Relaxed structures: WMo2CrN4

The amount of Ti in WMo2CrN4 was varied, by putting it in place of one Cr atom (site 2 of 2) in cells of 48 and 32 atoms. In each cell the atoms and the lattice relaxed.

WMo2CrN4 (P3m1), relaxed in r2SCAN:
{"group": "P3m1", "cell": {"a": 2.814, "c": 22.303}, "sites": [["Cr", "1a", 0, 0, 0.6339], ["Cr", "1a", 0, 0, 0.745], ["Mo", "1a", 0, 0, 0.1218], ["Mo", "1a", 0, 0, 0.2498], ["Mo", "1a", 0, 0, 0.8646], ["Mo", "1a", 0, 0, 0.9933], ["N", "1b", "1/3", "2/3", 0.0603], ["N", "1b", "1/3", "2/3", 0.184], ["N", "1b", "1/3", "2/3", 0.576], ["N", "1b", "1/3", "2/3", 0.6893], ["N", "1c", "2/3", "1/3", 0.3194], ["N", "1c", "2/3", "1/3", 0.4413], ["N", "1c", "2/3", "1/3", 0.8032], ["N", "1c", "2/3", "1/3", 0.9264], ["W", "1a", 0, 0, 0.3801], ["W", "1a", 0, 0, 0.5117]]}

WMo2CrN4 (P3m1), relaxed in HSE06:
{"group": "P3m1", "cell": {"a": 2.796, "c": 22.186}, "sites": [["Cr", "1a", 0, 0, 0.6333], ["Cr", "1a", 0, 0, 0.7454], ["Mo", "1a", 0, 0, 0.122], ["Mo", "1a", 0, 0, 0.2497], ["Mo", "1a", 0, 0, 0.8656], ["Mo", "1a", 0, 0, 0.9938], ["N", "1b", "1/3", "2/3", 0.061], ["N", "1b", "1/3", "2/3", 0.1837], ["N", "1b", "1/3", "2/3", 0.576], ["N", "1b", "1/3", "2/3", 0.6868], ["N", "1c", "2/3", "1/3", 0.3189], ["N", "1c", "2/3", "1/3", 0.4407], ["N", "1c", "2/3", "1/3", 0.8051], ["N", "1c", "2/3", "1/3", 0.927], ["W", "1a", 0, 0, 0.3795], ["W", "1a", 0, 0, 0.5113]]}

Ti substituting for Cr (site 2 of 2) in WMo2CrN4 (P3m1), 16.7% Ti, relaxed in r2SCAN:
{"group": "P31m", "cell": {"a": 4.883, "c": 22.356}, "sites": [["Cr", "1a", 0, 0, 0.6319], ["Cr", "2b", "1/3", "2/3", 0.6327], ["Cr", "2b", "1/3", "2/3", 0.7448], ["Mo", "1a", 0, 0, 0.1223], ["Mo", "1a", 0, 0, 0.2497], ["Mo", "1a", 0, 0, 0.866], ["Mo", "1a", 0, 0, 0.994], ["Mo", "2b", "1/3", "2/3", 0.1223], ["Mo", "2b", "1/3", "2/3", 0.2497], ["Mo", "2b", "1/3", "2/3", 0.866], ["Mo", "2b", "1/3", "2/3", 0.9942], ["N", "3c", 0, 0.3332, 0.0611], ["N", "3c", 0, 0.3334, 0.1843], ["N", "3c", 0, 0.3339, 0.5748], ["N", "3c", 0, 0.3378, 0.6879], ["N", "3c", 0, 0.6639, 0.8047], ["N", "3c", 0, 0.6665, 0.3192], ["N", "3c", 0, 0.6667, 0.9277], ["N", "3c", 0, 0.6669, 0.4406], ["Ti", "1a", 0, 0, 0.745], ["W", "1a", 0, 0, 0.3796], ["W", "1a", 0, 0, 0.5109], ["W", "2b", "1/3", "2/3", 0.3796], ["W", "2b", "1/3", "2/3", 0.5107]]}

Ti substituting for Cr (site 2 of 2) in WMo2CrN4 (P3m1), 16.7% Ti, relaxed in PBEsol:
{"group": "P31m", "cell": {"a": 4.86, "c": 22.195}, "sites": [["Cr", "1a", 0, 0, 0.6318], ["Cr", "2b", "1/3", "2/3", 0.6322], ["Cr", "2b", "1/3", "2/3", 0.7449], ["Mo", "1a", 0, 0, 0.1224], ["Mo", "1a", 0, 0, 0.2498], ["Mo", "1a", 0, 0, 0.8663], ["Mo", "1a", 0, 0, 0.9942], ["Mo", "2b", "1/3", "2/3", 0.1225], ["Mo", "2b", "1/3", "2/3", 0.2498], ["Mo", "2b", "1/3", "2/3", 0.8664], ["Mo", "2b", "1/3", "2/3", 0.9945], ["N", "3c", 0, 0.3332, 0.0608], ["N", "3c", 0, 0.3334, 0.1848], ["N", "3c", 0, 0.3339, 0.5743], ["N", "3c", 0, 0.3391, 0.6878], ["N", "3c", 0, 0.6631, 0.8048], ["N", "3c", 0, 0.6666, 0.3182], ["N", "3c", 0, 0.6669, 0.9285], ["N", "3c", 0, 0.6669, 0.4411], ["Ti", "1a", 0, 0, 0.7453], ["W", "1a", 0, 0, 0.3793], ["W", "1a", 0, 0, 0.5105], ["W", "2b", "1/3", "2/3", 0.3794], ["W", "2b", "1/3", "2/3", 0.5103]]}

Ti substituting for Cr (site 2 of 2) in WMo2CrN4 (P3m1), 16.7% Ti, relaxed in HSE06:
{"group": "P31m", "cell": {"a": 4.852, "c": 22.217}, "sites": [["Cr", "1a", 0, 0, 0.3681], ["Cr", "2b", "1/3", "2/3", 0.2549], ["Cr", "2b", "1/3", "2/3", 0.3672], ["Mo", "1a", 0, 0, 0.0056], ["Mo", "1a", 0, 0, 0.1336], ["Mo", "1a", 0, 0, 0.7506], ["Mo", "1a", 0, 0, 0.8777], ["Mo", "2b", "1/3", "2/3", 0.0054], ["Mo", "2b", "1/3", "2/3", 0.1335], ["Mo", "2b", "1/3", "2/3", 0.7505], ["Mo", "2b", "1/3", "2/3", 0.8776], ["N", "3c", 0, 0.3329, 0.0723], ["N", "3c", 0, 0.3332, 0.5597], ["N", "3c", 0, 0.3335, 0.6812], ["N", "3c", 0, 0.3358, 0.1942], ["N", "3c", 0, 0.6636, 0.3132], ["N", "3c", 0, 0.6665, 0.4248], ["N", "3c", 0, 0.6667, 0.8161], ["N", "3c", 0, 0.6667, 0.9388], ["Ti", "1a", 0, 0, 0.2551], ["W", "1a", 0, 0, 0.4891], ["W", "1a", 0, 0, 0.6207], ["W", "2b", "1/3", "2/3", 0.4893], ["W", "2b", "1/3", "2/3", 0.6207]]}

Ti substituting for Cr (site 2 of 2) in WMo2CrN4 (P3m1), 25% Ti, relaxed in r2SCAN:
32
Lattice="2.8213 0 0 -1.4106 2.4433 0 0 0 44.7936" pbc="T T T"
N 0 1.629 1.317
Mo 0 0 2.686
N 0 1.629 4.072
Mo 0 0 5.534
N 1.411 0.814 7.087
W 0 0 8.436
N 1.411 0.814 9.801
W 0 0 11.365
N 0 1.629 12.793
Cr 0 0 14.079
N 0 1.629 15.321
Ti 0 0 16.685
N 1.411 0.814 18.098
Mo 0 0 19.475
N 1.411 0.814 20.85
Mo 0 0 22.343
N 0 1.629 23.83
Mo 0 0 25.201
N 0 1.629 26.587
Mo 0 0 28.051
N 1.411 0.814 29.602
W 0 0 30.953
N 1.411 0.814 32.316
W 0 0 33.884
N 0 1.629 35.315
Cr 0 0 36.608
N 0 1.629 37.846
Cr 0 0 39.082
N 1.411 0.814 40.383
Mo 0 0 41.75
N 1.411 0.814 43.127
Mo 0 0 44.617

Ti substituting for Cr (site 2 of 2) in WMo2CrN4 (P3m1), 25% Ti, relaxed in PBEsol:
32
Lattice="2.8071 0 0 -1.4036 2.4311 0 0 0 44.4945" pbc="T T T"
N 0 1.621 1.296
Mo 0 0 2.666
N 0 1.621 4.049
Mo 0 0 5.493
N 1.404 0.81 7.011
W 0 0 8.369
N 1.404 0.81 9.738
W 0 0 11.277
N 0 1.621 12.691
Cr 0 0 13.977
N 0 1.621 15.199
Ti 0 0 16.583
N 1.404 0.81 17.995
Mo 0 0 19.361
N 1.404 0.81 20.736
Mo 0 0 22.204
N 0 1.621 23.672
Mo 0 0 25.042
N 0 1.621 26.425
Mo 0 0 27.87
N 1.404 0.81 29.386
W 0 0 30.744
N 1.404 0.81 32.116
W 0 0 33.652
N 0 1.621 35.074
Cr 0 0 36.358
N 0 1.621 37.592
Cr 0 0 38.826
N 1.404 0.81 40.108
Mo 0 0 41.477
N 1.404 0.81 42.852
Mo 0 0 44.321

Ti substituting for Cr (site 2 of 2) in WMo2CrN4 (P3m1), 25% Ti, relaxed in HSE06:
32
Lattice="2.8033 0 0 -1.4017 2.4278 0 0 0 44.5199" pbc="T T T"
N 0 1.619 1.329
Mo 0 0 2.68
N 0 1.619 4.048
Mo 0 0 5.508
N 1.402 0.809 7.042
W 0 0 8.385
N 1.402 0.809 9.74
W 0 0 11.3
N 0 1.619 12.74
Cr 0 0 13.997
N 0 1.619 15.245
Ti 0 0 16.573
N 1.402 0.809 18.002
Mo 0 0 19.358
N 1.402 0.809 20.713
Mo 0 0 22.206
N 0 1.619 23.684
Mo 0 0 25.039
N 0 1.619 26.406
Mo 0 0 27.866
N 1.402 0.809 29.403
W 0 0 30.745
N 1.402 0.809 32.099
W 0 0 33.665
N 0 1.619 35.098
Cr 0 0 36.369
N 0 1.619 37.554
Cr 0 0 38.851
N 1.402 0.809 40.179
Mo 0 0 41.517
N 1.402 0.809 42.879
Mo 0 0 44.359
